Relaxed structures: Ti8SiC3

In Ti8SiC3, one Ti atom in 16 (3-fold site) was replaced by Zr, Hf or Ta. All runs used one cell of 24 atoms, in which the atoms and the lattice relaxed.

Ti8SiC3 (R-3m), relaxed in r2SCAN+SOC:
{"group": "R-3m", "cell": {"a": 6.18, "c": 16.127}, "sites": [["C", "9d", 0, 0.5, 0.5], ["Si", "3a", 0, 0, 0], ["Ti", "6c", 0, 0, 0.2414], ["Ti", "18h", 0.0007, 0.5003, 0.2356]]}

Ti8SiC3 (R-3m), relaxed in HSE06:
{"group": "R-3m", "cell": {"a": 6.146, "c": 16.076}, "sites": [["C", "9d", 0, 0.5, 0.5], ["Si", "3a", 0, 0, 0], ["Ti", "6c", 0, 0, 0.2412], ["Ti", "18h", 0.0007, 0.5003, 0.7647]]}

Ti8SiC3 (R-3m), relaxed in HSEsol:
{"group": "R-3m", "cell": {"a": 6.102, "c": 15.946}, "sites": [["C", "9d", 0, 0.5, 0.5], ["Si", "3a", 0, 0, 0], ["Ti", "6c", 0, 0, 0.2415], ["Ti", "18h", 0.0002, 0.5001, 0.2355]]}

Zr substituting for Ti (3-fold site) in Ti8SiC3 (R-3m), 1 in 16, relaxed in r2SCAN:
{"group": "R3m", "cell": {"a": 6.205, "c": 32.448}, "sites": [["C", "9b", 0.1669, 0.3337, 0.5837], ["C", "9b", 0.169, 0.338, 0.0819], ["Si", "3a", 0, 0, 0.5], ["Si", "3a", 0, 0, 0.9999], ["Ti", "3a", 0, 0, 0.3782], ["Ti", "3a", 0, 0, 0.6209], ["Ti", "3a", 0, 0, 0.8797], ["Ti", "9b", 0, 0.5, 0.6179], ["Ti", "9b", 0.0028, 0.5014, 0.1167], ["Ti", "9b", 0.1669, 0.3339, 0.7153], ["Ti", "9b", 0.167, 0.3339, 0.2163], ["Zr", "3a", 0, 0, 0.126]]}

Zr substituting for Ti (3-fold site) in Ti8SiC3 (R-3m), 1 in 16, relaxed in PBEsol:
{"group": "R3m", "cell": {"a": 6.15, "c": 32.16}, "sites": [["C", "9b", 0.1669, 0.3337, 0.5837], ["C", "9b", 0.1688, 0.3377, 0.0819], ["Si", "3a", 0, 0, 0.5], ["Si", "3a", 0, 0, 0.9999], ["Ti", "3a", 0, 0, 0.3781], ["Ti", "3a", 0, 0, 0.621], ["Ti", "3a", 0, 0, 0.8795], ["Ti", "9b", 0.001, 0.5005, 0.1168], ["Ti", "9b", 0.0012, 0.5006, 0.8829], ["Ti", "9b", 0.0012, 0.5006, 0.3819], ["Ti", "9b", 0.1675, 0.3349, 0.9512], ["Zr", "3a", 0, 0, 0.126]]}

Zr substituting for Ti (3-fold site) in Ti8SiC3 (R-3m), 1 in 16, relaxed in r2SCAN+SOC:
{"group": "R3m", "cell": {"a": 6.205, "c": 32.439}, "sites": [["C", "9b", 0.1668, 0.3337, 0.5837], ["C", "9b", 0.169, 0.338, 0.0819], ["Si", "3a", 0, 0, 0.5], ["Si", "3a", 0, 0, 0.9999], ["Ti", "3a", 0, 0, 0.3783], ["Ti", "3a", 0, 0, 0.6208], ["Ti", "3a", 0, 0, 0.8797], ["Ti", "9b", 0.0002, 0.5001, 0.6178], ["Ti", "9b", 0.0027, 0.5013, 0.1167], ["Ti", "9b", 0.1669, 0.3338, 0.2163], ["Ti", "9b", 0.167, 0.334, 0.7153], ["Zr", "3a", 0, 0, 0.126]]}

Zr substituting for Ti (3-fold site) in Ti8SiC3 (R-3m), 1 in 16, relaxed in HSE06:
{"group": "R3m", "cell": {"a": 6.17, "c": 32.364}, "sites": [["C", "9b", 0.1668, 0.3337, 0.5838], ["C", "9b", 0.1691, 0.3381, 0.0818], ["Si", "3a", 0, 0, 0.5], ["Si", "3a", 0, 0, 0.9999], ["Ti", "3a", 0, 0, 0.3781], ["Ti", "3a", 0, 0, 0.6208], ["Ti", "3a", 0, 0, 0.88], ["Ti", "9b", 0.0012, 0.5006, 0.6178], ["Ti", "9b", 0.0053, 0.5026, 0.1164], ["Ti", "9b", 0.1675, 0.335, 0.2165], ["Ti", "9b", 0.1678, 0.3356, 0.7155], ["Zr", "3a", 0, 0, 0.1261]]}

Hf substituting for Ti (3-fold site) in Ti8SiC3 (R-3m), 1 in 16, relaxed in r2SCAN:
{"group": "R3m", "cell": {"a": 6.2, "c": 32.352}, "sites": [["C", "9b", 0.0004, 0.5002, 0.7499], ["C", "9b", 0.0029, 0.5015, 0.2509], ["Hf", "3a", 0, 0, 0.8747], ["Si", "3a", 0, 0, 0.0001], ["Si", "3a", 0, 0, 0.5001], ["Ti", "3a", 0, 0, 0.1206], ["Ti", "3a", 0, 0, 0.3793], ["Ti", "3a", 0, 0, 0.6213], ["Ti", "9b", 0, 0.5, 0.618], ["Ti", "9b", 0.1667, 0.3334, 0.7156], ["Ti", "9b", 0.1667, 0.3335, 0.4508], ["Ti", "9b", 0.1674, 0.3348, 0.2162]]}

Hf substituting for Ti (3-fold site) in Ti8SiC3 (R-3m), 1 in 16, relaxed in PBEsol:
{"group": "R3m", "cell": {"a": 6.146, "c": 32.076}, "sites": [["C", "9b", 0.0003, 0.5002, 0.7498], ["C", "9b", 0.003, 0.5015, 0.2509], ["Hf", "3a", 0, 0, 0.8745], ["Si", "3a", 0, 0, 0.0001], ["Si", "3a", 0, 0, 0.5], ["Ti", "3a", 0, 0, 0.1207], ["Ti", "3a", 0, 0, 0.3792], ["Ti", "3a", 0, 0, 0.6215], ["Ti", "9b", 0.0001, 0.5, 0.8829], ["Ti", "9b", 0.0017, 0.5008, 0.3822], ["Ti", "9b", 0.1675, 0.335, 0.9514], ["Ti", "9b", 0.1676, 0.3351, 0.4508]]}

Hf substituting for Ti (3-fold site) in Ti8SiC3 (R-3m), 1 in 16, relaxed in r2SCAN+SOC:
{"group": "R3m", "cell": {"a": 6.2, "c": 32.341}, "sites": [["C", "9b", 0.1668, 0.3337, 0.5834], ["C", "9b", 0.1681, 0.3362, 0.0824], ["Hf", "3a", 0, 0, 0.1253], ["Si", "3a", 0, 0, 0.4999], ["Si", "3a", 0, 0, 0.9999], ["Ti", "3a", 0, 0, 0.3787], ["Ti", "3a", 0, 0, 0.6206], ["Ti", "3a", 0, 0, 0.8794], ["Ti", "9b", 0.0001, 0.5, 0.6178], ["Ti", "9b", 0.0003, 0.5001, 0.8825], ["Ti", "9b", 0.0013, 0.5007, 0.1171], ["Ti", "9b", 0.1667, 0.3334, 0.7154]]}

Hf substituting for Ti (3-fold site) in Ti8SiC3 (R-3m), 1 in 16, relaxed in HSE06:
{"group": "R3m", "cell": {"a": 6.168, "c": 32.287}, "sites": [["C", "9b", 0.1668, 0.3336, 0.5836], ["C", "9b", 0.1684, 0.3369, 0.0822], ["Hf", "3a", 0, 0, 0.1257], ["Si", "3a", 0, 0, 0.5], ["Si", "3a", 0, 0, 0.9999], ["Ti", "3a", 0, 0, 0.3784], ["Ti", "3a", 0, 0, 0.6206], ["Ti", "3a", 0, 0, 0.8797], ["Ti", "9b", 0.0013, 0.5006, 0.6177], ["Ti", "9b", 0.0042, 0.5021, 0.1168], ["Ti", "9b", 0.1672, 0.3344, 0.2161], ["Ti", "9b", 0.1676, 0.3353, 0.7155]]}

Ta substituting for Ti (3-fold site) in Ti8SiC3 (R-3m), 1 in 16, relaxed in r2SCAN:
{"group": "R3m", "cell": {"a": 6.182, "c": 32.051}, "sites": [["C", "9b", 0.0013, 0.5006, 0.7504], ["C", "9b", 0.1667, 0.3334, 0.5828], ["Si", "3a", 0, 0, 0.5001], ["Si", "3a", 0, 0, 0.9999], ["Ta", "3a", 0, 0, 0.123], ["Ti", "3a", 0, 0, 0.3801], ["Ti", "3a", 0, 0, 0.6201], ["Ti", "3a", 0, 0, 0.8786], ["Ti", "9b", 0.0017, 0.5009, 0.382], ["Ti", "9b", 0.0038, 0.5019, 0.8813], ["Ti", "9b", 0.1671, 0.3342, 0.951], ["Ti", "9b", 0.168, 0.3361, 0.4519]]}

Ta substituting for Ti (3-fold site) in Ti8SiC3 (R-3m), 1 in 16, relaxed in PBEsol:
{"group": "R3m", "cell": {"a": 6.128, "c": 31.78}, "sites": [["C", "9b", 0, 0.5, 0.7505], ["C", "9b", 0.1671, 0.3342, 0.583], ["Si", "3a", 0, 0, 0.0001], ["Si", "3a", 0, 0, 0.4999], ["Ta", "3a", 0, 0, 0.8766], ["Ti", "3a", 0, 0, 0.1215], ["Ti", "3a", 0, 0, 0.3797], ["Ti", "3a", 0, 0, 0.6201], ["Ti", "9b", 0.0026, 0.5013, 0.3823], ["Ti", "9b", 0.0044, 0.5022, 0.8815], ["Ti", "9b", 0.1683, 0.3366, 0.9513], ["Ti", "9b", 0.1695, 0.339, 0.452]]}

Ta substituting for Ti (3-fold site) in Ti8SiC3 (R-3m), 1 in 16, relaxed in r2SCAN+SOC:
{"group": "R3m", "cell": {"a": 6.182, "c": 32.049}, "sites": [["C", "9b", 0, 0.5, 0.7505], ["C", "9b", 0.1673, 0.3346, 0.5829], ["Si", "3a", 0, 0, 0.0001], ["Si", "3a", 0, 0, 0.4999], ["Ta", "3a", 0, 0, 0.877], ["Ti", "3a", 0, 0, 0.1214], ["Ti", "3a", 0, 0, 0.3799], ["Ti", "3a", 0, 0, 0.6199], ["Ti", "9b", 0.0008, 0.5004, 0.3824], ["Ti", "9b", 0.0028, 0.5014, 0.8815], ["Ti", "9b", 0.1675, 0.335, 0.9513], ["Ti", "9b", 0.1686, 0.3372, 0.4521]]}

Ta substituting for Ti (3-fold site) in Ti8SiC3 (R-3m), 1 in 16, relaxed in HSE06:
{"group": "R3m", "cell": {"a": 6.152, "c": 31.965}, "sites": [["C", "9b", 0.0001, 0.5, 0.7501], ["C", "9b", 0.0002, 0.5001, 0.2497], ["Si", "3a", 0, 0, 0.5001], ["Si", "3a", 0, 0, 0.9999], ["Ta", "3a", 0, 0, 0.1229], ["Ti", "3a", 0, 0, 0.3799], ["Ti", "3a", 0, 0, 0.6202], ["Ti", "3a", 0, 0, 0.8791], ["Ti", "9b", 0.0002, 0.5001, 0.3821], ["Ti", "9b", 0.0002, 0.5001, 0.1182], ["Ti", "9b", 0.0006, 0.5003, 0.6176], ["Ti", "9b", 0.0017, 0.5008, 0.8816]]}

Ta substituting for Ti (3-fold site) in Ti8SiC3 (R-3m), 1 in 16, relaxed in HSEsol:
{"group": "R3m", "cell": {"a": 6.107, "c": 31.707}, "sites": [["C", "9b", 0.0002, 0.5001, 0.2496], ["C", "9b", 0.1667, 0.3334, 0.0834], ["Si", "3a", 0, 0, 0.5002], ["Si", "3a", 0, 0, 0.9999], ["Ta", "3a", 0, 0, 0.1233], ["Ti", "3a", 0, 0, 0.3798], ["Ti", "3a", 0, 0, 0.6202], ["Ti", "3a", 0, 0, 0.8788], ["Ti", "9b", 0.0009, 0.5005, 0.382], ["Ti", "9b", 0.0031, 0.5015, 0.8814], ["Ti", "9b", 0.1668, 0.3336, 0.951], ["Ti", "9b", 0.1672, 0.3343, 0.4517]]}
